Magnetic moments of Ba3Ti4Cr2O15 (C2)

The starting structure is that of BaTi2O5 (C2), with the Ti on one of its sites replaced by Cr.

Method
VASP relaxed the atoms and the lattice in PBE+U, with PBE PAW potentials (O, Ti_pv, Cr_pv, Ba_sv_GW), a 520 eV cutoff, Gaussian smearing of 0.05 eV, U = 3.7 eV on Cr d and 6×6×3 k-points along the computed cell's own vectors. r2SCAN was run once at that geometry, with no U, from the same starting spins. Its potential for Cr has the 3p shell in the core. The spins are collinear and spin–orbit coupling is left out, so no moment has an orbital part. An atom's moment is the part within a sphere round it, so the atoms' moments needn't add up to the cell's. In a test, such moments on V to Ni lay typically 0.2 to 0.4 μB from measured ordered moments. In a test, a search of spin orders like the one below ended with antiparallel spins for three in four known antiferromagnets, and with parallel ones for seven in eight ferromagnets.

Computing times, on virtual CPUs of a shared server
Method | k-points | Work | Runs | Total CPU time
PBE+U (VASP) | 6×6×3 | 1 cell of 24 atoms, relaxed | 5 | 7.1 h
r2SCAN (VASP) | 6×6×3 | 1 cell of 24 atoms, fixed geometry | 1 | 2.4 h
A total includes any relaxation, mostly from another method's geometry, and further runs for band edges, spin states, other properties or references, whose cells and meshes can differ.

The PBE+U formation energy is against the pure elements, each relaxed by the same method but with no U on Cr. It includes the fitted corrections of Wang et al. (2021) that the Materials Project uses: −0.687 eV for each O and −1.999 eV for each Cr. In a test on known compounds, such values lay typically 0.05 eV per atom from measured enthalpies, and over 0.18 in one case of ten. It doesn't show whether the crystal is stable against other compounds.

Results
Net spin moment of the 24-atom cell: PBE+U gives 4.00 μB, r2SCAN gives 3.99 μB
Formation energy: PBE+U gives −3.131 eV/atom
Volume: PBE+U gives 12.86 Å³ per atom

In PBE+U the state given has parallel spins, and a gap at the computed k-points. Its spins started with sizes of 0.6 μB on Ti and 4 μB on Cr. The crystal was first relaxed from a start with parallel spins, and one other pattern of signs was then tried at that geometry. The first state is the one given. The other had antiparallel spins that cancel, and lay within 1 meV per atom of Cr of it, above or below. So small a difference leaves the true order open. The relaxation kept the symmetry of the atoms and their starting spins. Any distortions of under 0.02 Å were then averaged out.

Structure
The crystal is monoclinic, C2 (No. 5), with a = 16.875 Å, b = 4.027 Å, c = 9.296 Å, β = 102.2°. These and the sites are of the conventional cell, and the computed one has 24 atoms.

Element | Site | Position | Spin moment in PBE+U (μB) | Spin moment in r2SCAN (μB)
O | 4c | 0.2908, 0.4941, 0.1296 | −0.08 | −0.07
O | 4c | 0.2376, 0.4887, 0.3956 | −0.03 | −0.02
O | 4c | 0.1738, 0.4899, 0.6638 | 0.00 | 0.03
O | 4c | 0.1537, 0.9900, 0.1788 | 0.00 | 0.00
O | 2a | 0, 0.9826, 0 | 0.00 | 0.00
O | 4c | 0.0374, 0.4749, 0.2100 | 0.00 | 0.01
O | 4c | 0.4437, 0.4821, 0.2940 | −0.01 | 0.00
O | 4c | 0.3879, 0.4908, 0.5688 | −0.01 | 0.00
Ti | 4c | 0.0396, 0.0309, 0.2113 | 0.00 | 0.01
Ti | 4c | 0.2893, 0.4846, 0.6338 | 0.01 | 0.01
Cr | 4c | 0.3356, 0.4909, 0.3148 | 2.07 | 1.99
Ba | 4c | 0.3675, 0.0001, 0.0248 | 0.00 | 0.00
Ba | 2b | 0, 0.4978, 1/2 | 0.00 | 0.00